Relaxed structures: MgPb2SSe2

In MgPb2SSe2, every Mg atom was replaced by Be or Sn. Each began in the structure of MgPb2SSe2, and the atoms and the lattice relaxed within its symmetry.

MgPb2SSe2 (P-3m1), relaxed in TM (VASP):
{"group": "P-3m1", "cell": {"a": 4.109, "c": 10.272}, "sites": [["Mg", "1b", 0, 0, 0.5], ["Pb", "2d", "1/3", "2/3", 0.8296], ["S", "1a", 0, 0, 0], ["Se", "2d", "1/3", "2/3", 0.3593]]}

MgPb2SSe2 (P-3m1), relaxed in LDA (SIESTA):
{"group": "P-3m1", "cell": {"a": 4.104, "c": 10.137}, "sites": [["Mg", "1b", 0, 0, 0.5], ["Pb", "2d", "1/3", "2/3", 0.831], ["S", "1a", 0, 0, 0], ["Se", "2d", "1/3", "2/3", 0.357]]}

BePb2SSe2 (P-3m1), unstable to distortion according to a learned potential, relaxed in TM (VASP):
{"group": "P-3m1", "cell": {"a": 3.886, "c": 10.355}, "sites": [["Be", "1b", 0, 0, 0.5], ["Pb", "2d", "1/3", "2/3", 0.8206], ["S", "1a", 0, 0, 0], ["Se", "2d", "1/3", "2/3", 0.3802]]}

SnPb2SSe2 (P-3m1), relaxed in TM (VASP):
{"group": "P-3m1", "cell": {"a": 4.251, "c": 10.406}, "sites": [["Pb", "2d", "1/3", "2/3", 0.8387], ["S", "1a", 0, 0, 0], ["Se", "2d", "1/3", "2/3", 0.3369], ["Sn", "1b", 0, 0, 0.5]]}

SnPb2SSe2 (P-3m1), relaxed in LDA (SIESTA):
{"group": "P-3m1", "cell": {"a": 4.226, "c": 10.352}, "sites": [["Pb", "2d", "1/3", "2/3", 0.84], ["S", "1a", 0, 0, 0], ["Se", "2d", "1/3", "2/3", 0.335], ["Sn", "1b", 0, 0, 0.5]]}
